Tetragonal Fe5Ni3 from first principles

This crystal was derived from Fe5Co3 (I4/mmm) by replacing Co by Ni.

We optimised the atoms and lattice with plane-wave r2SCAN in our DFT code, keeping the symmetry. We then ran PBEsol+SOC (VASP) on the result. For comparison we relaxed it with PBEsol (our DFT code).

Computing times, on virtual CPUs of a shared AMD EPYC server
Method | k-points | One run
r2SCAN (our DFT code) | 9×9×9 | 2.1 min on 1 CPU
PBEsol (our DFT code) | 9×9×9 | 74 s on 1 CPU
PBEsol+SOC (VASP) | 9×9×9 | not given
SCAN+rVV10 (VASP) | 9×9×9 | not given
r2SCAN (our DFT code, second run) | 9×9×9 | 92 s on 1 CPU
PBEsol+DMFT (w2dynamics) | 8×8×8 | not given
One run is the wall time to compute the 8-atom cell from scratch, at fixed geometry with those k-points, plus any analysis of its bands, orbitals and charges, which differs between methods. DMFT's k-points and times are for primitive cells, which can have fewer atoms, and one run covers its bands and all the iterations of its loop.

A machine-learned potential finds that this structure, once disturbed, distorts and gains at least 44 meV per atom. r2SCAN tends to overstate a metal's moments. The density of states is a broadened average over interpolated bands, and can be 20% or more from the value at the Fermi level itself. Bulk Fe5Ni3 was computed with parallel spins. At its relaxed geometry under PBEsol, the lower of two antiparallel starts ends about 130 meV per magnetic atom higher, and no other order was tried.

data_Fe5Ni3
_symmetry_space_group_name_H-M 'I4/mmm'
_symmetry_Int_Tables_number 139
_cell_length_a 4.103
_cell_length_b 4.103
_cell_length_c 10.958
_cell_angle_alpha 90
_cell_angle_beta 90
_cell_angle_gamma 90
loop_
_atom_site_label
_atom_site_fract_x
_atom_site_fract_y
_atom_site_fract_z
Fe1 0 0 0
Fe2 0 0.5 0.126
Ni1 0 0 0.5
Ni2 0 0 0.2531

Property | r2SCAN | PBEsol | PBEsol+SOC
Formation energy (eV/atom) | −0.006 | 0.075 | n/a
Spin moment per atom (μB) | 2.11 | 1.90 | 1.94
Volume per atom (Å³) | 11.53 | 11.07 | n/a
Density of states at E_F (states/eV per atom) | 1.00 | 1.18 | 1.32

It has no band gap in r2SCAN, and the states at the Fermi level are mainly Fe d and Ni d. The machine-learned potential MACE-MPA-0 has no result, as it relaxes the crystal to another structure. Dynamical mean-field theory (PBEsol+DMFT in w2dynamics; U = 6.6 eV and J = 0.82 eV on Fe d; U = 8.5 eV and J = 0.93 eV on Ni d) describes the paramagnet at 600 K. Such results depend on U and J. The paramagnet is a bad metal, in which d electrons of Fe scatter too strongly to form quasiparticles, so it has no mass enhancement. It has unscreened d moments of up to 2.4 μB.

A sample of this composition has been made, with a cell that fits Fm-3m (Kądziołka-Gaweł et al., 2008).

At 0 K, r2SCAN finds a vibration that is very soft or unstable.